Crystal record: SnGe2W3O15 (Cm)

SnGe2W3O15 was built from SnWO5 (Cm; itself made from Ta2O5 by substitution) by replacing 66.7% of the Sn by Ge in an ordered pattern.

Method
Structure relaxed by PBEsol in our DFT code. Also run on that structure: the hybrid HSE06@PBE (GPAW). Relaxed separately: the machine-learned potential SevenNet-l3i5.

Computing times, on virtual CPUs of a shared Intel Xeon (Granite Rapids) server
Method | k-points | One run
PBEsol (our DFT code) | 4×4×4 | 2.9 min on 1 CPU
HSE06@PBE (GPAW) | 2×2×2 | not given
SevenNet-l3i5 | n/a | 2.3 s on 1 CPU
One run is the wall time to compute the 21-atom cell from scratch, at fixed geometry with those k-points, plus any analysis of its bands, orbitals and charges, which differs between methods.

Spin-orbit coupling is left out of the properties listed below, though the crystal holds W.

Structure
Monoclinic, Cm (No. 8), with a = 12.260 Å, b = 7.008 Å, c = 6.884 Å, β = 123.1°
O 2a (0.0441, 0, 0.929), 2a (0.1768, 0, 0.702), 4b (0.1269, 0.212, 0.344), 4b (0.3625, 0.182, 0.075), 4b (0.1427, 0.275, 0.968), 2a (0.2909, 0, 0.321), 4b (0.3698, 0.194, 0.709), 2a (0.5440, 0, 0.105), 2a (0.6723, 0, 0.695), 2a (0.8186, 0, 0.328), 2a (0.9078, 0, 0.044)
Ge 2a (0.2354, 0, 0.514), 2a (0.7375, 0, 0.010)
Sn 2a (0.7084, 0, 0.455)
W 4b (0.4881, 0.263, 0.008), 2a (0.2340, 0, 0.012)

Properties
Band gap (eV): PBEsol gives 1.95, HSE06@PBE gives 3.84
Formation energy (eV/atom): PBEsol gives −1.836
Volume per atom (Å³): PBEsol gives 11.80, SevenNet-l3i5 gives 12.35
Bulk modulus (GPa): SevenNet-l3i5 gives 150
Harmonic-mean electron mass (m_e): PBEsol gives 1.748

In PBEsol the gap is indirect; the valence edge is mainly O p; the conduction edge is mainly W d and O p.

Stability
At 0 K, SevenNet-l3i5 finds it unstable, with imaginary vibration in a supercell of 42 atoms (down to 27i cm⁻¹).